Relaxed structures: Sc3InGa2N6

Biaxial strain was applied to Sc3InGa2N6 in the (0001) plane. Positive strain is tensile. The atoms and the rest of the lattice relaxed, so that the only stress is the imposed one.

Sc3InGa2N6 (P3m1), relaxed in r2SCAN:
{"group": "P3m1", "cell": {"a": 3.153, "c": 15.206}, "sites": [["Ga", "1c", "2/3", "1/3", 0.3292], ["Ga", "1c", "2/3", "1/3", 0.8349], ["In", "1a", 0, 0, 0.4988], ["N", "1a", 0, 0, 0.2519], ["N", "1a", 0, 0, 0.7571], ["N", "1b", "1/3", "2/3", 0.4062], ["N", "1b", "1/3", "2/3", 0.9123], ["N", "1c", "2/3", "1/3", 0.082], ["N", "1c", "2/3", "1/3", 0.5897], ["Sc", "1a", 0, 0, 0.9962], ["Sc", "1b", "1/3", "2/3", 0.1682], ["Sc", "1b", "1/3", "2/3", 0.6734]]}

Sc3InGa2N6 (P3m1), relaxed in PBEsol:
{"group": "P3m1", "cell": {"a": 3.144, "c": 15.128}, "sites": [["Ga", "1c", "2/3", "1/3", 0.3286], ["Ga", "1c", "2/3", "1/3", 0.8352], ["In", "1a", 0, 0, 0.4992], ["N", "1a", 0, 0, 0.2509], ["N", "1a", 0, 0, 0.757], ["N", "1b", "1/3", "2/3", 0.4059], ["N", "1b", "1/3", "2/3", 0.9128], ["N", "1c", "2/3", "1/3", 0.0819], ["N", "1c", "2/3", "1/3", 0.5907], ["Sc", "1a", 0, 0, 0.9963], ["Sc", "1b", "1/3", "2/3", 0.1677], ["Sc", "1b", "1/3", "2/3", 0.6737]]}

Sc3InGa2N6 (P3m1), relaxed in r2SCAN+rVV10+SOC:
{"group": "P3m1", "cell": {"a": 3.147, "c": 15.17}, "sites": [["Ga", "1c", "2/3", "1/3", 0.3293], ["Ga", "1c", "2/3", "1/3", 0.8349], ["In", "1a", 0, 0, 0.4988], ["N", "1a", 0, 0, 0.252], ["N", "1a", 0, 0, 0.7572], ["N", "1b", "1/3", "2/3", 0.4062], ["N", "1b", "1/3", "2/3", 0.9122], ["N", "1c", "2/3", "1/3", 0.0821], ["N", "1c", "2/3", "1/3", 0.5897], ["Sc", "1a", 0, 0, 0.9962], ["Sc", "1b", "1/3", "2/3", 0.1682], ["Sc", "1b", "1/3", "2/3", 0.6733]]}

Sc3InGa2N6 (P3m1), -1.2% biaxial strain in the (0001) plane, relaxed in r2SCAN:
{"group": "P3m1", "cell": {"a": 3.115, "c": 15.288}, "sites": [["Ga", "1c", "2/3", "1/3", 0.3292], ["Ga", "1c", "2/3", "1/3", 0.835], ["In", "1a", 0, 0, 0.4987], ["N", "1a", 0, 0, 0.252], ["N", "1a", 0, 0, 0.7574], ["N", "1b", "1/3", "2/3", 0.406], ["N", "1b", "1/3", "2/3", 0.9122], ["N", "1c", "2/3", "1/3", 0.0821], ["N", "1c", "2/3", "1/3", 0.5897], ["Sc", "1a", 0, 0, 0.9962], ["Sc", "1b", "1/3", "2/3", 0.1681], ["Sc", "1b", "1/3", "2/3", 0.6734]]}

Sc3InGa2N6 (P3m1), -1.2% biaxial strain in the (0001) plane, relaxed in PBEsol:
{"group": "P3m1", "cell": {"a": 3.106, "c": 15.218}, "sites": [["Ga", "1c", "2/3", "1/3", 0.3285], ["Ga", "1c", "2/3", "1/3", 0.8352], ["In", "1a", 0, 0, 0.4991], ["N", "1a", 0, 0, 0.2511], ["N", "1a", 0, 0, 0.7573], ["N", "1b", "1/3", "2/3", 0.4057], ["N", "1b", "1/3", "2/3", 0.9127], ["N", "1c", "2/3", "1/3", 0.0819], ["N", "1c", "2/3", "1/3", 0.5907], ["Sc", "1a", 0, 0, 0.9963], ["Sc", "1b", "1/3", "2/3", 0.1677], ["Sc", "1b", "1/3", "2/3", 0.6738]]}

Sc3InGa2N6 (P3m1), -1.2% biaxial strain in the (0001) plane, relaxed in r2SCAN+rVV10+SOC:
{"group": "P3m1", "cell": {"a": 3.109, "c": 15.255}, "sites": [["Ga", "1c", "2/3", "1/3", 0.3292], ["Ga", "1c", "2/3", "1/3", 0.8349], ["In", "1a", 0, 0, 0.4987], ["N", "1a", 0, 0, 0.2521], ["N", "1a", 0, 0, 0.7574], ["N", "1b", "1/3", "2/3", 0.406], ["N", "1b", "1/3", "2/3", 0.9121], ["N", "1c", "2/3", "1/3", 0.0821], ["N", "1c", "2/3", "1/3", 0.5897], ["Sc", "1a", 0, 0, 0.9962], ["Sc", "1b", "1/3", "2/3", 0.1681], ["Sc", "1b", "1/3", "2/3", 0.6734]]}

Sc3InGa2N6 (P3m1), -2.4% biaxial strain in the (0001) plane, relaxed in r2SCAN:
{"group": "P3m1", "cell": {"a": 3.078, "c": 15.372}, "sites": [["Ga", "1c", "2/3", "1/3", 0.3291], ["Ga", "1c", "2/3", "1/3", 0.835], ["In", "1a", 0, 0, 0.4985], ["N", "1a", 0, 0, 0.2522], ["N", "1a", 0, 0, 0.7577], ["N", "1b", "1/3", "2/3", 0.4058], ["N", "1b", "1/3", "2/3", 0.9121], ["N", "1c", "2/3", "1/3", 0.0821], ["N", "1c", "2/3", "1/3", 0.5898], ["Sc", "1a", 0, 0, 0.9963], ["Sc", "1b", "1/3", "2/3", 0.168], ["Sc", "1b", "1/3", "2/3", 0.6734]]}

Sc3InGa2N6 (P3m1), -2.4% biaxial strain in the (0001) plane, relaxed in PBEsol:
{"group": "P3m1", "cell": {"a": 3.068, "c": 15.309}, "sites": [["Ga", "1c", "2/3", "1/3", 0.3285], ["Ga", "1c", "2/3", "1/3", 0.8353], ["In", "1a", 0, 0, 0.4989], ["N", "1a", 0, 0, 0.2513], ["N", "1a", 0, 0, 0.7576], ["N", "1b", "1/3", "2/3", 0.4055], ["N", "1b", "1/3", "2/3", 0.9127], ["N", "1c", "2/3", "1/3", 0.0819], ["N", "1c", "2/3", "1/3", 0.5907], ["Sc", "1a", 0, 0, 0.9964], ["Sc", "1b", "1/3", "2/3", 0.1676], ["Sc", "1b", "1/3", "2/3", 0.6738]]}

Sc3InGa2N6 (P3m1), -2.4% biaxial strain in the (0001) plane, relaxed in r2SCAN+rVV10+SOC:
{"group": "P3m1", "cell": {"a": 3.071, "c": 15.341}, "sites": [["Ga", "1c", "2/3", "1/3", 0.3291], ["Ga", "1c", "2/3", "1/3", 0.835], ["In", "1a", 0, 0, 0.4985], ["N", "1a", 0, 0, 0.2523], ["N", "1a", 0, 0, 0.7577], ["N", "1b", "1/3", "2/3", 0.4058], ["N", "1b", "1/3", "2/3", 0.912], ["N", "1c", "2/3", "1/3", 0.0821], ["N", "1c", "2/3", "1/3", 0.5897], ["Sc", "1a", 0, 0, 0.9962], ["Sc", "1b", "1/3", "2/3", 0.1681], ["Sc", "1b", "1/3", "2/3", 0.6734]]}

Sc3InGa2N6 (P3m1), -3.6% biaxial strain in the (0001) plane, relaxed in r2SCAN:
{"group": "P3m1", "cell": {"a": 3.04, "c": 15.458}, "sites": [["Ga", "1c", "2/3", "1/3", 0.329], ["Ga", "1c", "2/3", "1/3", 0.835], ["In", "1a", 0, 0, 0.4984], ["N", "1a", 0, 0, 0.2523], ["N", "1a", 0, 0, 0.7579], ["N", "1b", "1/3", "2/3", 0.4056], ["N", "1b", "1/3", "2/3", 0.912], ["N", "1c", "2/3", "1/3", 0.0821], ["N", "1c", "2/3", "1/3", 0.5898], ["Sc", "1a", 0, 0, 0.9963], ["Sc", "1b", "1/3", "2/3", 0.168], ["Sc", "1b", "1/3", "2/3", 0.6735]]}

Sc3InGa2N6 (P3m1), -3.6% biaxial strain in the (0001) plane, relaxed in PBEsol:
{"group": "P3m1", "cell": {"a": 3.031, "c": 15.402}, "sites": [["Ga", "1c", "2/3", "1/3", 0.3284], ["Ga", "1c", "2/3", "1/3", 0.8353], ["In", "1a", 0, 0, 0.4988], ["N", "1a", 0, 0, 0.2514], ["N", "1a", 0, 0, 0.7578], ["N", "1b", "1/3", "2/3", 0.4053], ["N", "1b", "1/3", "2/3", 0.9126], ["N", "1c", "2/3", "1/3", 0.082], ["N", "1c", "2/3", "1/3", 0.5907], ["Sc", "1a", 0, 0, 0.9964], ["Sc", "1b", "1/3", "2/3", 0.1675], ["Sc", "1b", "1/3", "2/3", 0.6738]]}

Sc3InGa2N6 (P3m1), -3.6% biaxial strain in the (0001) plane, relaxed in r2SCAN+rVV10+SOC:
{"group": "P3m1", "cell": {"a": 3.033, "c": 15.429}, "sites": [["Ga", "1c", "2/3", "1/3", 0.3291], ["Ga", "1c", "2/3", "1/3", 0.835], ["In", "1a", 0, 0, 0.4984], ["N", "1a", 0, 0, 0.2524], ["N", "1a", 0, 0, 0.7579], ["N", "1b", "1/3", "2/3", 0.4056], ["N", "1b", "1/3", "2/3", 0.912], ["N", "1c", "2/3", "1/3", 0.0821], ["N", "1c", "2/3", "1/3", 0.5897], ["Sc", "1a", 0, 0, 0.9963], ["Sc", "1b", "1/3", "2/3", 0.168], ["Sc", "1b", "1/3", "2/3", 0.6735]]}

Sc3InGa2N6 (P3m1), -3.6% biaxial strain in the (0001) plane, other dimensions held, relaxed in r2SCAN:
{"group": "P3m1", "cell": {"a": 3.04, "c": 15.206}, "sites": [["Ga", "1c", "2/3", "1/3", 0.329], ["Ga", "1c", "2/3", "1/3", 0.835], ["In", "1a", 0, 0, 0.4984], ["N", "1a", 0, 0, 0.2524], ["N", "1a", 0, 0, 0.7579], ["N", "1b", "1/3", "2/3", 0.4056], ["N", "1b", "1/3", "2/3", 0.9119], ["N", "1c", "2/3", "1/3", 0.0821], ["N", "1c", "2/3", "1/3", 0.5898], ["Sc", "1a", 0, 0, 0.9962], ["Sc", "1b", "1/3", "2/3", 0.1681], ["Sc", "1b", "1/3", "2/3", 0.6735]]}

Sc3InGa2N6 (P3m1), -3.6% biaxial strain in the (0001) plane, other dimensions held, relaxed in PBEsol:
{"group": "P3m1", "cell": {"a": 3.031, "c": 15.128}, "sites": [["Ga", "1c", "2/3", "1/3", 0.3284], ["Ga", "1c", "2/3", "1/3", 0.8353], ["In", "1a", 0, 0, 0.4988], ["N", "1a", 0, 0, 0.2515], ["N", "1a", 0, 0, 0.7578], ["N", "1b", "1/3", "2/3", 0.4053], ["N", "1b", "1/3", "2/3", 0.9125], ["N", "1c", "2/3", "1/3", 0.082], ["N", "1c", "2/3", "1/3", 0.5907], ["Sc", "1a", 0, 0, 0.9962], ["Sc", "1b", "1/3", "2/3", 0.1677], ["Sc", "1b", "1/3", "2/3", 0.6739]]}

Sc3InGa2N6 (P3m1), -3.6% biaxial strain in the (0001) plane, other dimensions held, relaxed in r2SCAN+rVV10+SOC:
{"group": "P3m1", "cell": {"a": 3.033, "c": 15.17}, "sites": [["Ga", "1c", "2/3", "1/3", 0.3291], ["Ga", "1c", "2/3", "1/3", 0.835], ["In", "1a", 0, 0, 0.4984], ["N", "1a", 0, 0, 0.2524], ["N", "1a", 0, 0, 0.7579], ["N", "1b", "1/3", "2/3", 0.4056], ["N", "1b", "1/3", "2/3", 0.9119], ["N", "1c", "2/3", "1/3", 0.0821], ["N", "1c", "2/3", "1/3", 0.5898], ["Sc", "1a", 0, 0, 0.9961], ["Sc", "1b", "1/3", "2/3", 0.1681], ["Sc", "1b", "1/3", "2/3", 0.6735]]}
